Relaxed structures: AlSiCN

Films of AlSiCN with (11-20) faces were cut to different thicknesses. Each has the bulk's composition, and bare surfaces. Indices refer to the conventional cell of the ordered crystal (P3m1). The in-plane lattice was held at the bulk's, and all atoms relaxed.

AlSiCN (P3m1), relaxed in HSE06:
{"group": "P3m1", "cell": {"a": 3.088, "c": 5.012}, "sites": [["Al", "1a", 0, 0, 0.0006], ["C", "1a", 0, 0, 0.6012], ["N", "1b", "1/3", "2/3", 0.1298], ["Si", "1b", "1/3", "2/3", 0.4898]]}

The (11-20) surface of AlSiCN (P3m1), 6.2 Å film, relaxed in HSE06:
16
Lattice="5.0125 0 0 0 5.3478 0 0 0 17.641" pbc="T T F"
C 1.954 2.68 6.475
N 4.297 0.906 6.567
Al 0.084 2.53 6.642
Si 2.652 1.099 6.793
N 4.346 3.541 8.025
Si 2.546 3.561 7.962
Al 4.992 5.311 8.007
C 1.972 5.328 8.054
N 4.346 0.867 9.616
Al 4.992 2.637 9.634
C 1.972 2.654 9.587
Si 2.546 0.887 9.679
Si 2.652 3.773 10.848
Al 0.084 5.204 10.999
N 4.297 3.58 11.074
C 1.954 0.006 11.166

The (11-20) surface of AlSiCN (P3m1), 6.2 Å film, relaxed in PBEsol:
16
Lattice="5.027 0 0 0 5.3589 0 0 0 17.641" pbc="T T F"
C 1.962 2.692 6.464
N 4.313 0.903 6.554
Al 0.081 2.539 6.633
Si 2.657 1.097 6.785
N 4.358 3.549 8.027
Si 2.553 3.567 7.962
Al 5.009 5.324 8.007
C 1.977 5.338 8.057
N 4.358 0.87 9.614
Al 5.009 2.644 9.634
C 1.977 2.658 9.584
Si 2.553 0.887 9.679
Si 2.657 3.777 10.856
Al 0.081 5.219 11.008
N 4.313 3.582 11.087
C 1.962 0.012 11.177

The (11-20) surface of AlSiCN (P3m1), 6.2 Å film, relaxed in r2SCAN:
16
Lattice="5.0221 0 0 0 5.3519 0 0 0 17.641" pbc="T T F"
C 1.956 2.682 6.475
N 4.306 0.909 6.568
Al 0.082 2.536 6.635
Si 2.655 1.094 6.783
N 4.356 3.544 8.025
Si 2.554 3.564 7.96
Al 5.004 5.315 8.005
C 1.975 5.332 8.053
N 4.356 0.868 9.616
Al 5.004 2.639 9.636
C 1.975 2.656 9.588
Si 2.554 0.888 9.681
Si 2.655 3.77 10.858
Al 0.082 5.212 11.006
N 4.306 3.585 11.073
C 1.956 0.006 11.166

The (11-20) surface of AlSiCN (P3m1), 7.7 Å film, relaxed in HSE06:
20
Lattice="5.0125 0 0 0 5.3478 0 0 0 19.188" pbc="T T F"
C 1.955 2.688 6.48
N 4.297 0.909 6.56
Al 0.084 2.537 6.633
Si 2.653 1.105 6.777
N 4.352 3.549 8.029
Si 2.547 3.55 7.995
C 1.97 5.322 8.042
Al 4.99 5.318 8.011
Si 2.553 0.892 9.594
N 4.353 0.857 9.594
C 2.01 2.683 9.594
Al 5.003 2.653 9.594
C 1.97 5.322 11.146
N 4.352 3.549 11.159
Si 2.547 3.55 11.193
Al 4.99 5.318 11.177
Si 2.653 1.105 12.411
N 4.297 0.909 12.628
Al 0.084 2.537 12.555
C 1.955 2.688 12.708

The (11-20) surface of AlSiCN (P3m1), 7.7 Å film, relaxed in PBEsol:
20
Lattice="5.027 0 0 0 5.3589 0 0 0 19.188" pbc="T T F"
N 4.312 0.906 6.546
C 1.961 2.699 6.469
Al 0.081 2.547 6.622
Si 2.658 1.105 6.769
Si 2.553 3.555 7.993
N 4.364 3.557 8.028
C 1.974 5.331 8.042
Al 5.007 5.331 8.009
Si 2.56 0.894 9.594
N 4.367 0.858 9.594
C 2.016 2.688 9.594
Al 5.023 2.657 9.594
C 1.974 5.331 11.146
Si 2.553 3.555 11.195
N 4.364 3.557 11.16
Al 5.007 5.331 11.18
Si 2.658 1.105 12.419
N 4.312 0.906 12.642
Al 0.081 2.547 12.566
C 1.961 2.699 12.719

The (11-20) surface of AlSiCN (P3m1), 7.7 Å film, relaxed in r2SCAN:
20
Lattice="5.0221 0 0 0 5.3519 0 0 0 19.188" pbc="T T F"
C 1.956 2.689 6.48
N 4.306 0.912 6.561
Al 0.082 2.543 6.625
Si 2.656 1.101 6.767
Si 2.554 3.553 7.993
N 4.361 3.552 8.028
C 1.973 5.326 8.041
Al 5.002 5.322 8.009
Si 2.56 0.893 9.594
N 4.364 0.857 9.594
C 2.012 2.685 9.594
Al 5.015 2.655 9.594
C 1.973 5.326 11.147
Si 2.554 3.553 11.195
N 4.361 3.552 11.16
Al 5.002 5.322 11.179
Si 2.656 1.101 12.421
N 4.306 0.912 12.627
Al 0.082 2.543 12.563
C 1.956 2.689 12.708

The (11-20) surface of AlSiCN (P3m1), 9.3 Å film, relaxed in HSE06:
24
Lattice="5.0125 0 0 0 5.3478 0 0 0 20.735" pbc="T T F"
C 1.955 2.688 6.484
N 4.298 0.913 6.564
Al 0.084 2.54 6.635
Si 2.653 1.105 6.784
Si 2.548 3.556 7.99
N 4.351 3.554 8.028
C 1.973 5.326 8.048
Al 4.995 5.322 8.011
Si 2.555 0.887 9.618
N 4.357 0.868 9.598
C 1.999 2.672 9.584
Al 5.003 2.657 9.597
N 4.357 3.542 11.137
Si 2.555 3.561 11.117
Al 5.003 5.331 11.138
C 1.999 5.346 11.151
Si 2.548 0.883 12.745
N 4.351 0.88 12.707
Al 4.995 2.648 12.724
C 1.973 2.652 12.687
Si 2.653 3.779 13.951
Al 0.084 5.214 14.1
N 4.298 3.587 14.171
C 1.955 0.014 14.251

The (11-20) surface of AlSiCN (P3m1), 9.3 Å film, relaxed in PBEsol:
24
Lattice="5.027 0 0 0 5.3589 0 0 0 20.735" pbc="T T F"
N 4.313 0.91 6.549
C 1.961 2.699 6.473
Al 0.08 2.55 6.623
Si 2.657 1.104 6.773
Si 2.554 3.562 7.988
N 4.363 3.562 8.026
C 1.977 5.335 8.046
Al 5.012 5.335 8.007
Si 2.563 0.889 9.616
N 4.371 0.87 9.596
C 2.006 2.677 9.583
Al 5.022 2.661 9.594
N 4.371 3.549 11.139
Si 2.563 3.568 11.12
Al 5.022 5.341 11.141
C 2.006 5.356 11.152
Si 2.554 0.883 12.747
N 4.363 0.883 12.709
C 1.977 2.655 12.689
Al 5.012 2.655 12.729
Si 2.657 3.783 13.962
Al 0.08 5.23 14.112
N 4.313 3.59 14.186
C 1.961 0.02 14.262

The (11-20) surface of AlSiCN (P3m1), 9.3 Å film, relaxed in r2SCAN:
24
Lattice="5.0221 0 0 0 5.3519 0 0 0 20.735" pbc="T T F"
C 1.956 2.689 6.484
N 4.306 0.916 6.565
Al 0.082 2.546 6.627
Si 2.655 1.101 6.773
Si 2.555 3.559 7.988
N 4.361 3.557 8.027
C 1.975 5.329 8.046
Al 5.006 5.325 8.008
Si 2.562 0.888 9.617
N 4.367 0.869 9.597
C 2.002 2.674 9.584
Al 5.015 2.659 9.597
N 4.367 3.545 11.138
Si 2.562 3.564 11.118
Al 5.015 5.335 11.138
C 2.002 5.35 11.151
Si 2.555 0.884 12.747
N 4.361 0.881 12.708
Al 5.006 2.649 12.727
C 1.975 2.653 12.689
Si 2.655 3.777 13.962
Al 0.082 5.222 14.108
N 4.306 3.592 14.17
C 1.956 0.013 14.251

The (11-20) surface of AlSiCN (P3m1), 10.8 Å film, relaxed in HSE06:
28
Lattice="5.0125 0 0 0 5.3478 0 0 0 22.2821" pbc="T T F"
C 1.955 2.69 6.486
N 4.298 0.915 6.564
Al 0.084 2.542 6.636
Si 2.653 1.107 6.784
Si 2.548 3.556 7.995
N 4.352 3.556 8.03
C 1.973 5.327 8.049
Al 4.994 5.324 8.011
Si 2.556 0.891 9.614
N 4.357 0.87 9.596
C 2.004 2.676 9.59
Al 5.007 2.659 9.596
Si 2.557 3.552 11.141
N 4.362 3.551 11.141
C 1.991 5.335 11.141
Al 5.003 5.333 11.141
Si 2.556 0.891 12.668
N 4.357 0.87 12.686
C 2.004 2.676 12.692
Al 5.007 2.659 12.686
C 1.973 5.327 14.233
Si 2.548 3.556 14.287
N 4.352 3.556 14.252
Al 4.994 5.324 14.271
Si 2.653 1.107 15.498
Al 0.084 2.542 15.646
N 4.298 0.915 15.718
C 1.955 2.69 15.796

The (11-20) surface of AlSiCN (P3m1), 10.8 Å film, relaxed in PBEsol:
28
Lattice="5.027 0 0 0 5.3589 0 0 0 22.2821" pbc="T T F"
N 4.312 0.912 6.546
C 1.96 2.702 6.472
Al 0.08 2.553 6.621
Si 2.656 1.106 6.771
Si 2.553 3.562 7.991
N 4.363 3.564 8.027
C 1.977 5.336 8.046
Al 5.011 5.337 8.005
Si 2.563 0.893 9.61
N 4.371 0.872 9.593
C 2.01 2.681 9.587
Al 5.026 2.664 9.592
Si 2.565 3.558 11.141
N 4.376 3.557 11.141
C 1.998 5.345 11.141
Al 5.021 5.344 11.141
Si 2.563 0.893 12.672
N 4.371 0.872 12.689
C 2.01 2.681 12.695
Al 5.026 2.664 12.69
C 1.977 5.336 14.236
Si 2.553 3.562 14.291
N 4.363 3.564 14.256
Al 5.011 5.337 14.277
Si 2.656 1.106 15.511
N 4.312 0.912 15.736
Al 0.08 2.553 15.661
C 1.96 2.702 15.81

The (11-20) surface of AlSiCN (P3m1), 10.8 Å film, relaxed in r2SCAN:
28
Lattice="5.0221 0 0 0 5.3519 0 0 0 22.2821" pbc="T T F"
C 1.955 2.691 6.484
N 4.305 0.918 6.563
Al 0.081 2.549 6.626
Si 2.655 1.103 6.772
Si 2.554 3.559 7.992
N 4.361 3.559 8.029
C 1.975 5.331 8.046
Al 5.006 5.328 8.007
Si 2.563 0.892 9.612
N 4.367 0.871 9.595
C 2.007 2.678 9.589
Al 5.019 2.662 9.595
Si 2.563 3.555 11.141
N 4.372 3.554 11.141
C 1.995 5.339 11.141
Al 5.015 5.338 11.141
Si 2.563 0.892 12.67
N 4.367 0.871 12.687
C 2.007 2.678 12.693
Al 5.019 2.662 12.687
C 1.975 5.331 14.236
Si 2.554 3.559 14.29
N 4.361 3.559 14.254
Al 5.006 5.328 14.275
Si 2.655 1.103 15.51
N 4.305 0.918 15.719
Al 0.081 2.549 15.656
C 1.955 2.691 15.798
